Relaxed structures: Cd2Ta2O7

Biaxial strain was applied to Cd2Ta2O7 in the (001) plane. Positive strain is tensile. The atoms and the rest of the lattice relaxed, so that the only stress is the imposed one.

Cd2Ta2O7 (Fd-3m), -3% biaxial strain in the (001) plane, relaxed in PBEsol (VASP):
{"group": "I4_1/amd", "origin": 2, "cell": {"a": 7.129, "c": 10.657}, "sites": [["Cd", "8c", 0, 0, 0], ["O", "4a", 0, 0.25, 0.875], ["O", "8e", 0, 0.25, 0.1792], ["O", "16g", 0.1952, 0.0548, 0.375], ["Ta", "8d", 0, 0, 0.5]]}

Cd2Ta2O7 (Fd-3m), -1.5% biaxial strain in the (001) plane, relaxed in PBEsol (VASP):
{"group": "I4_1/amd", "origin": 2, "cell": {"a": 7.239, "c": 10.524}, "sites": [["Cd", "8c", 0, 0, 0], ["O", "4a", 0, 0.25, 0.875], ["O", "8e", 0, 0.25, 0.1807], ["O", "16g", 0.1942, 0.0558, 0.375], ["Ta", "8d", 0, 0, 0.5]]}

Cd2Ta2O7 (Fd-3m), +1.5% biaxial strain in the (001) plane, relaxed in PBEsol (VASP):
{"group": "I4_1/amd", "origin": 2, "cell": {"a": 7.46, "c": 10.267}, "sites": [["Cd", "8c", 0, 0, 0], ["O", "4a", 0, 0.25, 0.875], ["O", "8e", 0, 0.25, 0.1827], ["O", "16g", 0.1918, 0.0582, 0.375], ["Ta", "8d", 0, 0, 0.5]]}

Cd2Ta2O7 (Fd-3m), +3% biaxial strain in the (001) plane, relaxed in PBEsol (VASP):
{"group": "I4_1/amd", "origin": 2, "cell": {"a": 7.57, "c": 10.143}, "sites": [["Cd", "8c", 0, 0, 0], ["O", "4a", 0, 0.25, 0.875], ["O", "8e", 0, 0.25, 0.1832], ["O", "16g", 0.1902, 0.0598, 0.375], ["Ta", "8d", 0, 0, 0.5]]}

Cd2Ta2O7 (Fd-3m), +3% biaxial strain in the (001) plane, other dimensions held, relaxed in PBEsol (VASP):
{"group": "I4_1/amd", "origin": 2, "cell": {"a": 7.57, "c": 10.394}, "sites": [["Cd", "8c", 0, 0, 0], ["O", "4a", 0, 0.25, 0.875], ["O", "8e", 0, 0.25, 0.1849], ["O", "16g", 0.1888, 0.0612, 0.375], ["Ta", "8d", 0, 0, 0.5]]}
